Relaxed structures: Bi

In pure Bi, every Bi atom was replaced by Ge or In. Each began in the structure of Bi, and the atoms and the lattice relaxed within its symmetry.

Bi (I41/amd), relaxed in LDA (VASP):
{"group": "I4_1/amd", "origin": 2, "cell": {"a": 6.202, "c": 3.297}, "sites": [["Bi", "4a", 0, 0.25, 0.875]]}

Bi (I41/amd), relaxed in PBE (GPAW):
{"group": "I4_1/amd", "origin": 2, "cell": {"a": 6.342, "c": 3.381}, "sites": [["Bi", "4a", 0, 0.25, 0.875]]}

Bi (I41/amd), relaxed in r2SCAN (GPAW):
{"group": "I4_1/amd", "origin": 2, "cell": {"a": 6.312, "c": 3.36}, "sites": [["Bi", "4a", 0, 0.25, 0.875]]}

Ge (I41/amd), unstable to distortion according to a learned potential, relaxed in LDA (VASP):
{"group": "I4_1/amd", "origin": 2, "cell": {"a": 5.079, "c": 2.782}, "sites": [["Ge", "4a", 0, 0.25, 0.875]]}

In (I41/amd), unstable to distortion according to a learned potential, relaxed in LDA (VASP):
{"group": "I4_1/amd", "origin": 2, "cell": {"a": 5.805, "c": 3.03}, "sites": [["In", "4a", 0, 0.25, 0.875]]}

In (I41/amd), unstable to distortion according to a learned potential, relaxed in PBE (GPAW):
{"group": "I4_1/amd", "origin": 2, "cell": {"a": 6.002, "c": 3.152}, "sites": [["In", "4a", 0, 0.25, 0.875]]}
